Computed properties of MgAuPtAl (F-43m)

MgAuPtAl was modelled from MgRhPtAl (F-43m) by replacing Rh by Au.

Structure relaxed by r2SCAN in our DFT code. Relaxed separately: PBEsol (our DFT code).

Computing times, on virtual CPUs of a shared AMD EPYC server
Method | k-points | One run
r2SCAN (our DFT code) | 10×10×10 | 26 s on 1 CPU
PBEsol (our DFT code) | 10×10×10 | 16 s on 1 CPU
OFR2 (VASP) | 10×10×10 | not given
r2SCAN+SOC (VASP) | 10×10×10 | not given
HSE06 (our DFT code) | 8×8×8 | 48 s on 2 CPUs
HSEsol (our DFT code) | 8×8×8 | 47 s on 2 CPUs
One run is the wall time to compute the 4-atom cell from scratch, at fixed geometry with those k-points, plus any analysis of its bands, orbitals and charges, which differs between methods.

The plasma energy is the unscreened one, from the bands' slopes on the Fermi surface, which was sampled on a fine grid of its own, and not on the k-mesh. It is not the plasmon's energy, which is shifted by transitions between bands. Among metals that have been measured, Drude fits to optical data mostly come within 10% of such values for simple and noble metals. They are up to about 40% lower for transition metals and their compounds, and lower still for strongly correlated ones. Spin-orbit coupling can matter with Au and Pt: in tests on metals with 5d elements, it lowered the plasma energy by 5% typically and 17% at most. The resistivity is only the part that phonons cause in a perfect, ordered crystal, by the Boltzmann equation with harmonic phonons and no thermal expansion. ABINIT's is scaled to our DFT code's PBEsol plasma energy. In tests, half of 74 compounds measured 1.1 to 2 times r2SCAN's value, or 1.2 to 2.1 times PBEsol's, in part from their defects. A quarter measured more, carbides often several times as much, and a few about a third less than was computed. Spin-orbit coupling is left out, and can matter with Au or Pt: in tests with Ta, W, Re, Ir and Pt, leaving it out put the resistivity 4 to 36% low.

{"space_group": "F-43m (No. 216)", "abc_angstrom": [6.305, 6.305, 6.305], "angles": [90, 90, 90], "sites": [["Mg", "4a", 0, 0, 0], ["Al", "4b", 0, 0, 0.5], ["Au", "4c", 0.25, 0.25, 0.25], ["Pt", "4d", 0.25, 0.25, 0.75]]}

At 0 K, r2SCAN finds no imaginary vibration in a supercell of 256 atoms.

Property | r2SCAN | PBEsol
Formation energy (eV/atom) | −0.721 | −0.692
Volume per atom (Å³) | 15.67 | 15.54
Resistivity from phonons at 300 K (mean over directions), in μΩ cm | 10.39 | 10.35
Drude plasma energy (mean over directions), in eV | 8.26 | 8.07

It has no band gap in r2SCAN. It has none in HSE06 or HSEsol either.